Relaxed structures: Nb5Mo4Al

Films of Nb5Mo4Al were cut with (110) or (101) faces. Each has the bulk's composition, and bare surfaces. Indices refer to the conventional cell of the ordered crystal (P4/mmm). On the cubic axes of the simpler crystal in which Al and Mo aren't told apart, (110) is of the type {110} and (101) is of the type {510}. The in-plane lattice was held at the bulk's, and all atoms relaxed.

The (110) surface of Nb5Mo4Al (P4/mmm), 9.1 Å film, relaxed in r2SCAN:
40
Lattice="15.7481 0 0 0 4.61 0 0 0 19.8618" pbc="T T F"
Al 7.874 0 6.057
Mo 4.837 0 6.523
Mo 10.911 0 6.523
Mo 1.605 0 6.606
Mo 14.143 0 6.606
Nb 0 2.305 6.626
Nb 3.206 2.305 6.609
Nb 6.335 2.305 6.567
Nb 9.413 2.305 6.567
Nb 12.542 2.305 6.609
Nb 6.33 0 8.667
Nb 9.418 0 8.667
Nb 0 0 8.794
Nb 3.2 0 8.775
Nb 12.548 0 8.775
Mo 1.623 2.305 8.793
Mo 4.847 2.305 8.784
Mo 10.901 2.305 8.784
Mo 14.125 2.305 8.793
Al 7.874 2.305 8.875
Al 7.874 0 10.987
Mo 1.623 0 11.069
Mo 4.847 0 11.078
Mo 10.901 0 11.078
Mo 14.125 0 11.069
Nb 0 2.305 11.068
Nb 3.2 2.305 11.087
Nb 12.548 2.305 11.087
Nb 6.33 2.305 11.194
Nb 9.418 2.305 11.194
Nb 0 0 13.236
Nb 3.206 0 13.253
Nb 6.335 0 13.295
Nb 9.413 0 13.295
Nb 12.542 0 13.253
Mo 1.605 2.305 13.255
Mo 4.837 2.305 13.339
Mo 10.911 2.305 13.339
Mo 14.143 2.305 13.255
Al 7.874 2.305 13.805

The (110) surface of Nb5Mo4Al (P4/mmm), 9.1 Å film, relaxed in PBEsol:
40
Lattice="15.6365 0 0 0 4.5746 0 0 0 19.8618" pbc="T T F"
Al 7.818 0 6.086
Mo 1.591 0 6.633
Mo 4.79 0 6.558
Mo 10.846 0 6.558
Mo 14.046 0 6.633
Nb 3.187 2.287 6.632
Nb 6.279 2.287 6.591
Nb 9.357 2.287 6.591
Nb 12.449 2.287 6.632
Nb 0 2.287 6.65
Nb 6.283 0 8.677
Nb 9.353 0 8.677
Nb 0 0 8.802
Nb 3.175 0 8.786
Nb 12.461 0 8.786
Mo 1.609 2.287 8.802
Mo 4.806 2.287 8.797
Mo 10.83 2.287 8.797
Mo 14.028 2.287 8.802
Al 7.818 2.287 8.875
Al 7.818 0 10.987
Mo 1.609 0 11.06
Mo 4.806 0 11.065
Mo 10.83 0 11.065
Mo 14.028 0 11.06
Nb 0 2.287 11.06
Nb 3.175 2.287 11.075
Nb 12.461 2.287 11.075
Nb 6.283 2.287 11.184
Nb 9.353 2.287 11.184
Nb 0 0 13.211
Nb 3.187 0 13.229
Nb 12.449 0 13.229
Mo 1.591 2.287 13.229
Mo 14.046 2.287 13.229
Nb 6.279 0 13.271
Nb 9.357 0 13.271
Mo 4.79 2.287 13.304
Mo 10.846 2.287 13.304
Al 7.818 2.287 13.776

The (101) surface of Nb5Mo4Al (P4/mmm), 9.5 Å film, relaxed in r2SCAN:
30
Lattice="16.082 0 0 0 3.2598 0 0 0 21.8659" pbc="T T F"
Nb 9.6 0 6.551
Mo 1.205 1.63 6.791
Nb 12.312 0 7.202
Mo 4.396 1.63 7.346
Al 7.513 1.63 7.443
Nb 15.5 0 7.786
Mo 10.436 1.63 8.385
Nb 2.48 0 8.473
Nb 5.597 0 8.864
Mo 13.556 1.63 8.947
Nb 8.576 0 9.651
Mo 0.589 1.63 9.722
Nb 11.674 0 10.259
Mo 3.769 1.63 10.365
Nb 14.762 0 10.933
Al 6.721 1.63 10.933
Mo 9.674 1.63 11.501
Nb 1.768 0 11.607
Mo 12.853 1.63 12.144
Nb 4.867 0 12.215
Mo 15.968 1.63 12.919
Nb 7.845 0 13.002
Nb 10.962 0 13.393
Mo 3.006 1.63 13.481
Nb 14.025 0 14.08
Al 5.929 1.63 14.423
Mo 9.046 1.63 14.52
Nb 1.131 0 14.664
Mo 12.237 1.63 15.075
Nb 3.842 0 15.314

The (101) surface of Nb5Mo4Al (P4/mmm), 9.5 Å film, relaxed in PBEsol:
30
Lattice="15.9676 0 0 0 3.2347 0 0 0 21.8659" pbc="T T F"
Nb 9.539 0 6.566
Mo 1.166 1.617 6.828
Nb 12.186 0 7.21
Mo 4.341 1.617 7.374
Al 7.443 1.617 7.447
Nb 15.349 0 7.809
Mo 10.351 1.617 8.411
Nb 2.45 0 8.494
Nb 5.551 0 8.886
Mo 13.448 1.617 8.978
Nb 8.506 0 9.645
Mo 0.577 1.617 9.724
Nb 11.587 0 10.261
Mo 3.735 1.617 10.366
Nb 14.657 0 10.933
Al 6.673 1.617 10.933
Mo 9.612 1.617 11.5
Nb 1.759 0 11.605
Mo 12.77 1.617 12.142
Nb 4.841 0 12.221
Mo 15.866 1.617 12.888
Nb 7.796 0 12.98
Nb 10.897 0 13.372
Mo 2.995 1.617 13.455
Nb 13.965 0 14.057
Al 5.903 1.617 14.419
Mo 9.006 1.617 14.492
Nb 1.161 0 14.656
Mo 12.181 1.617 15.038
Nb 3.807 0 15.3
